Relaxed structures: AlGaP2

One point defect at a time was put into AlGaP2: Al-on-P antisite (next to 4 Al and 2 Ga); P interstitial. The perfect cell has 32 atoms. Its lattice was held, and the atoms relaxed.

AlGaP2 (P4/mmm), relaxed in PBEsol:
{"group": "P4/mmm", "cell": {"a": 3.584, "c": 5.061}, "sites": [["Al", "1a", 0, 0, 0], ["Ga", "1d", 0.5, 0.5, 0.5], ["P", "1b", 0, 0, 0.5], ["P", "1c", 0.5, 0.5, 0]]}

A neutral Al-on-P antisite (next to 4 Al and 2 Ga) in AlGaP2 (P4/mmm), 32-atom cell, relaxed in PBEsol:
{"group": "I4/mmm", "cell": {"a": 10.137, "c": 10.121}, "sites": [["Al", "2a", 0, 0, 0], ["Al", "8i", 0, 0.2683, 0], ["Al", "8j", 0, 0.2495, 0.5], ["Ga", "4d", 0, 0.5, 0.25], ["Ga", "4e", 0, 0, 0.264], ["Ga", "8f", 0.25, 0.25, 0.25], ["P", "2b", 0, 0, 0.5], ["P", "4c", 0, 0.5, 0], ["P", "8h", 0.2485, 0.2485, 0], ["P", "16n", 0, 0.2482, 0.2473]]}

A neutral P interstitial in AlGaP2 (P4/mmm), 32-atom cell, relaxed in PBEsol:
{"group": "Fmm2", "cell": {"a": 14.337, "b": 14.337, "c": 10.121}, "sites": [["Al", "8c", 0, 0.1251, 0.1244], ["Al", "8c", 0, 0.1464, 0.6046], ["Al", "16e", 0.2485, 0.124, 0.6288], ["Ga", "8d", 0.1162, 0, 0.3748], ["Ga", "8d", 0.1483, 0, 0.9003], ["Ga", "16e", 0.13, 0.2466, 0.8692], ["P", "4a", 0, 0, 0.7665], ["P", "8c", 0, 0.1318, 0.3684], ["P", "8c", 0, 0.1335, 0.8753], ["P", "8d", 0.1193, 0, 0.6214], ["P", "8d", 0.1232, 0, 0.1307], ["P", "16e", 0.1295, 0.2473, 0.1213], ["P", "16e", 0.2447, 0.1241, 0.3765]]}
